Crystal record: ReSn2S3Se3 (P3m1)

ReSn2S3Se3 was built from MoSn2S3Se3 (P3m1; itself made from SnSe2 by substitution) by replacing Mo by Re.

Method
rev-vdW-DF2: plane-wave DFT (VASP), gave the structure

Computing times, on virtual CPUs of a shared server
Method | k-points | One run
rev-vdW-DF2 (VASP) | 10×10×2 | 3.5 min on 16 CPUs
One run is the wall time to compute the 9-atom cell from scratch, at fixed geometry with those k-points, plus any analysis of its bands, orbitals and charges, which differs between methods.

A machine-learned potential finds that this structure, once disturbed, distorts and gains at least 73 meV per atom. The density of states is a broadened average over interpolated bands, and can be 20% or more from the value at the Fermi level itself. The formation energy's elemental references include the S8 molecule.

Structure
The crystal is trigonal (P3m1). Its primitive cell in JSON:
{"lattice_angstrom": [[3.6803, 0.0, 0.0], [-1.8401, 3.1872, 0.0], [0.0, 0.0, 17.508]], "species": ["S", "S", "S", "Se", "Se", "Se", "Re", "Sn", "Sn"], "fractional": [[0.6667, 0.3333, 0.265], [0.6667, 0.3333, 0.5726], [0.3333, 0.6667, 0.7427], [0.3333, 0.6667, 0.1021], [0.3333, 0.6667, 0.4131], [0.6667, 0.3333, 0.9127], [0.0, 0.0, 0.3267], [0.0, 0.0, 0.0074], [0.0, 0.0, 0.6577]]}

Properties
Method | Formation energy (eV/atom) | Volume per atom (Å³) | Density of states at E_F (states/eV per atom)
rev-vdW-DF2 | −0.272 | 22.82 | 0.41

It has no band gap in rev-vdW-DF2, and the states at the Fermi level are mainly Re d.